Computed properties of Na2YAuI5Br (P1)

Na2YAuI5Br was derived from Na2YAgI6 (R3) by replacing 16.7% of the I by Br in an ordered pattern, then replacing Ag by Au.

How was it computed?
The geometry is from HSE06 (our DFT code, 420 eV cutoff). Values from r2SCAN (our DFT code) and the machine-learned potential PET-OMat-S follow a separate relaxation.

Computing times, on virtual CPUs of a shared AMD EPYC server
Method | k-points | One run
HSE06 (our DFT code) | 2×2×2 | 72 s on 1 CPU
r2SCAN (our DFT code) | 4×4×4 | 2.9 min on 1 CPU
r2SCAN+D3(BJ)-ATM (our DFT code) | 4×4×4 | 1.9 min on 1 CPU
TM (VASP) | 4×4×4 | not given
revM06 (VASP) | 2×2×2 | not given
PET-OMat-S | n/a | under 1 s on 1 CPU
One run is the wall time to compute the 10-atom cell from scratch, at fixed geometry with those k-points, plus any analysis of its bands, orbitals and charges, which differs between methods. Semilocal runs correct the energies, forces and stresses of HSE06 (our DFT code) for a coarse k-mesh, and a single run's time leaves them out.

Spin-orbit coupling is left out of the properties listed below, though the crystal holds I. The formation energy's elemental references include the Br2 molecule and the I2 molecule. The HSE06 k-mesh is coarse, which can put its gap about 0.05 eV off.

Where are the atoms?
The crystal is triclinic (P1). Its primitive cell in extended XYZ format, in Å:
10
Lattice="3.7961 2.3496 7.3787 -3.9786 2.3581 7.475 -0.0838 -4.3749 7.3223" pbc="T T T"
Na 3.643 -1.887 14.619
Na -0.063 0.161 11.597
Y -0.069 -0.002 4.357
Au -0.241 0.283 17.231
Br 2.471 0.341 13.096
I -1.292 -2.173 13.309
I -1.535 2.286 13.41
I -2.81 0.353 9.788
I 1.354 2.402 9.706
I 1.031 -2.256 9.689

What does the calculation predict?
Property | Method and value
Band gap (eV) | HSE06 gives 3.53, r2SCAN gives 2.78
Formation energy (eV/atom) | HSE06 gives −1.351, r2SCAN gives −1.427, PET-OMat-S gives −1.250
Volume per atom (Å³) | HSE06 gives 38.66, r2SCAN gives 37.58, PET-OMat-S gives 39.41
Bulk modulus (GPa) | PET-OMat-S gives 11
Harmonic-mean hole mass (m_e) | r2SCAN gives 0.82
Shear modulus (GPa) | PET-OMat-S gives 4

revM06 typically makes a semiconductor's gap 1.3 eV too wide. The hybrid revM06 in the program VASP disagrees on the band gap, giving 5.26 eV.

What is known of its stability?
At 0 K, HSE06 finds no imaginary vibration at the zone centre.